Relaxed structures: GaBPAs

Biaxial strain was applied to GaBPAs in the (0001) plane. Positive strain is tensile. Indices refer to the conventional cell of the ordered crystal (P3m1). The atoms and the rest of the lattice relaxed, so that the only stress is the imposed one.

GaBPAs (P3m1), relaxed in LDA (GPAW):
{"group": "P3m1", "cell": {"a": 3.538, "c": 6.061}, "sites": [["As", "1b", "1/3", "2/3", 0.6637], ["B", "1b", "1/3", "2/3", 0.0044], ["Ga", "1a", 0, 0, 0.4834], ["P", "1a", 0, 0, 0.0985]]}

GaBPAs (P3m1), relaxed in r2SCAN+D4 (VASP):
{"group": "P3m1", "cell": {"a": 3.569, "c": 6.057}, "sites": [["As", "1b", "1/3", "2/3", 0.6597], ["B", "1b", "1/3", "2/3", 0.0029], ["Ga", "1a", 0, 0, 0.4859], ["P", "1a", 0, 0, 0.1015]]}

GaBPAs (P3m1), -0.8% biaxial strain in the (0001) plane, relaxed in r2SCAN (VASP):
{"group": "P3m1", "cell": {"a": 3.554, "c": 6.089}, "sites": [["As", "1b", "1/3", "2/3", 0.6606], ["B", "1b", "1/3", "2/3", 0.003], ["Ga", "1a", 0, 0, 0.4849], ["P", "1a", 0, 0, 0.1014]]}

GaBPAs (P3m1), -0.8% biaxial strain in the (0001) plane, relaxed in PBEsol (VASP):
{"group": "P3m1", "cell": {"a": 3.53, "c": 6.091}, "sites": [["As", "1b", "1/3", "2/3", 0.6632], ["B", "1b", "1/3", "2/3", 0.0048], ["Ga", "1a", 0, 0, 0.482], ["P", "1a", 0, 0, 0.1]]}

GaBPAs (P3m1), -0.8% biaxial strain in the (0001) plane, relaxed in LDA (GPAW):
{"group": "P3m1", "cell": {"a": 3.51, "c": 6.079}, "sites": [["As", "1b", "1/3", "2/3", 0.6651], ["B", "1b", "1/3", "2/3", 0.0046], ["Ga", "1a", 0, 0, 0.4819], ["P", "1a", 0, 0, 0.0984]]}

GaBPAs (P3m1), -1.6% biaxial strain in the (0001) plane, relaxed in r2SCAN (VASP):
{"group": "P3m1", "cell": {"a": 3.525, "c": 6.103}, "sites": [["As", "1b", "1/3", "2/3", 0.6618], ["B", "1b", "1/3", "2/3", 0.0033], ["Ga", "1a", 0, 0, 0.4836], ["P", "1a", 0, 0, 0.1013]]}

GaBPAs (P3m1), -1.6% biaxial strain in the (0001) plane, relaxed in PBEsol (VASP):
{"group": "P3m1", "cell": {"a": 3.502, "c": 6.11}, "sites": [["As", "1b", "1/3", "2/3", 0.6646], ["B", "1b", "1/3", "2/3", 0.0051], ["Ga", "1a", 0, 0, 0.4804], ["P", "1a", 0, 0, 0.0999]]}

GaBPAs (P3m1), -1.6% biaxial strain in the (0001) plane, relaxed in LDA (GPAW):
{"group": "P3m1", "cell": {"a": 3.482, "c": 6.099}, "sites": [["As", "1b", "1/3", "2/3", 0.6666], ["B", "1b", "1/3", "2/3", 0.0049], ["Ga", "1a", 0, 0, 0.4802], ["P", "1a", 0, 0, 0.0982]]}

GaBPAs (P3m1), -2.4% biaxial strain in the (0001) plane, relaxed in r2SCAN (VASP):
{"group": "P3m1", "cell": {"a": 3.497, "c": 6.118}, "sites": [["As", "1b", "1/3", "2/3", 0.6631], ["B", "1b", "1/3", "2/3", 0.0035], ["Ga", "1a", 0, 0, 0.4821], ["P", "1a", 0, 0, 0.1012]]}

GaBPAs (P3m1), -2.4% biaxial strain in the (0001) plane, relaxed in PBEsol (VASP):
{"group": "P3m1", "cell": {"a": 3.473, "c": 6.132}, "sites": [["As", "1b", "1/3", "2/3", 0.6661], ["B", "1b", "1/3", "2/3", 0.0054], ["Ga", "1a", 0, 0, 0.4787], ["P", "1a", 0, 0, 0.0998]]}

GaBPAs (P3m1), -2.4% biaxial strain in the (0001) plane, relaxed in LDA (GPAW):
{"group": "P3m1", "cell": {"a": 3.454, "c": 6.124}, "sites": [["As", "1b", "1/3", "2/3", 0.6682], ["B", "1b", "1/3", "2/3", 0.0051], ["Ga", "1a", 0, 0, 0.4786], ["P", "1a", 0, 0, 0.0981]]}

GaBPAs (P3m1), -2.4% biaxial strain in the (0001) plane, relaxed in r2SCAN+D4 (VASP):
{"group": "P3m1", "cell": {"a": 3.484, "c": 6.1}, "sites": [["As", "1b", "1/3", "2/3", 0.6635], ["B", "1b", "1/3", "2/3", 0.0038], ["Ga", "1a", 0, 0, 0.4815], ["P", "1a", 0, 0, 0.1012]]}

GaBPAs (P3m1), -2.4% biaxial strain in the (0001) plane, other dimensions held, relaxed in r2SCAN (VASP):
{"group": "P3m1", "cell": {"a": 3.497, "c": 6.075}, "sites": [["As", "1b", "1/3", "2/3", 0.6627], ["B", "1b", "1/3", "2/3", 0.0039], ["Ga", "1a", 0, 0, 0.4823], ["P", "1a", 0, 0, 0.1011]]}

GaBPAs (P3m1), -2.4% biaxial strain in the (0001) plane, other dimensions held, relaxed in PBEsol (VASP):
{"group": "P3m1", "cell": {"a": 3.473, "c": 6.073}, "sites": [["As", "1b", "1/3", "2/3", 0.6655], ["B", "1b", "1/3", "2/3", 0.0059], ["Ga", "1a", 0, 0, 0.4791], ["P", "1a", 0, 0, 0.0995]]}

GaBPAs (P3m1), -2.4% biaxial strain in the (0001) plane, other dimensions held, relaxed in LDA (GPAW):
{"group": "P3m1", "cell": {"a": 3.454, "c": 6.062}, "sites": [["As", "1b", "1/3", "2/3", 0.6675], ["B", "1b", "1/3", "2/3", 0.0057], ["Ga", "1a", 0, 0, 0.4789], ["P", "1a", 0, 0, 0.0978]]}
